Relaxed structures: NiCu

In NiCu, every Ni atom was replaced by Co or Ru. Each began in the structure of NiCu, and the atoms and the lattice relaxed within its symmetry.

RuCu (C2/m), relaxed in PBEsol (SIESTA):
{"group": "C2/m", "cell": {"a": 8.595, "b": 2.647, "c": 4.494, "beta": 100.35}, "sites": [["Cu", "4i", 0.1264, 0.5, 0.902], ["Ru", "4i", 0.1259, 0, 0.4014]]}

RuCu (C2/m), held on the lattice of NiCu, relaxed in PBE (Quantum ESPRESSO):
{"group": "C2/m", "cell": {"a": 8.334, "b": 2.517, "c": 4.382, "beta": 99.97}, "sites": [["Cu", "4i", 0.127, 0.5, 0.898], ["Ru", "4i", 0.1248, 0, 0.3949]]}

RuCu (C2/m), held on the lattice of NiCu, relaxed in PBEsol (SIESTA):
{"group": "C2/m", "cell": {"a": 8.194, "b": 2.475, "c": 4.31, "beta": 99.99}, "sites": [["Cu", "4i", 0.1276, 0.5, 0.897], ["Ru", "4i", 0.1243, 0, 0.3918]]}
